Relaxed structures: Ca3AsPO8

A uniaxial stress strained Ca3AsPO8 along [11-20]. Positive strain is tensile. The atoms and the rest of the lattice relaxed, so that the only stress is the imposed one.

Ca3AsPO8 (R3m), +1% uniaxial strain along [11-20], relaxed in PBEsol (VASP):
{"group": "Cm", "cell": {"a": 9.261, "b": 5.424, "c": 6.973, "beta": 116.84}, "sites": [["As", "2a", 0.0928, 0.5, 0.7836], ["Ca", "2a", 0.203, 0, 0.6021], ["Ca", "2a", 0.2939, 0.5, 0.3976], ["Ca", "2a", 0.4883, 0.5, 0.0067], ["O", "2a", 0.2016, 0.5, 0.0525], ["O", "2a", 0.2329, 0.5, 0.6889], ["O", "2a", 0.2727, 0, 0.291], ["O", "2a", 0.3292, 0, 0.9654], ["O", "4b", 0.0151, 0.2658, 0.2998], ["O", "4b", 0.4748, 0.2573, 0.6998], ["P", "2a", 0.4058, 0, 0.2129]]}

Ca3AsPO8 (R3m), +2% uniaxial strain along [11-20], relaxed in PBEsol (VASP):
{"group": "Cm", "cell": {"a": 9.238, "b": 5.477, "c": 6.966, "beta": 116.97}, "sites": [["As", "2a", 0.0925, 0.5, 0.784], ["Ca", "2a", 0.2041, 0, 0.6013], ["Ca", "2a", 0.2922, 0.5, 0.3985], ["Ca", "2a", 0.4875, 0.5, 0.0069], ["O", "2a", 0.2045, 0.5, 0.0532], ["O", "2a", 0.2324, 0.5, 0.6886], ["O", "2a", 0.273, 0, 0.2911], ["O", "2a", 0.3279, 0, 0.9645], ["O", "4b", 0.0161, 0.2681, 0.2991], ["O", "4b", 0.4738, 0.2552, 0.7007], ["P", "2a", 0.406, 0, 0.2124]]}

Ca3AsPO8 (R3m), +3% uniaxial strain along [11-20], relaxed in PBEsol (VASP):
{"group": "Cm", "cell": {"a": 9.22, "b": 5.531, "c": 6.962, "beta": 117.12}, "sites": [["As", "2a", 0.0923, 0.5, 0.7845], ["Ca", "2a", 0.2055, 0, 0.6004], ["Ca", "2a", 0.291, 0.5, 0.3994], ["Ca", "2a", 0.4871, 0.5, 0.0072], ["O", "2a", 0.207, 0.5, 0.0541], ["O", "2a", 0.2319, 0.5, 0.6885], ["O", "2a", 0.2734, 0, 0.2912], ["O", "2a", 0.3263, 0, 0.9634], ["O", "4b", 0.017, 0.2702, 0.2982], ["O", "4b", 0.4727, 0.2528, 0.7015], ["P", "2a", 0.4061, 0, 0.2117]]}

Ca3AsPO8 (R3m), +3% uniaxial strain along [11-20], other dimensions held, relaxed in PBEsol (VASP):
{"group": "Cm", "cell": {"a": 9.301, "b": 5.531, "c": 6.961, "beta": 116.45}, "sites": [["As", "2a", 0.4069, 0, 0.2158], ["Ca", "2a", 0.0142, 0, 0.9932], ["Ca", "2a", 0.2056, 0, 0.6018], ["Ca", "2a", 0.2942, 0.5, 0.3976], ["O", "2a", 0.1722, 0.5, 0.0353], ["O", "2a", 0.2274, 0.5, 0.7081], ["O", "2a", 0.2677, 0, 0.3128], ["O", "2a", 0.295, 0, 0.9477], ["O", "4b", 0.0244, 0.2465, 0.2974], ["O", "4b", 0.4865, 0.2306, 0.7025], ["P", "2a", 0.0949, 0.5, 0.788]]}
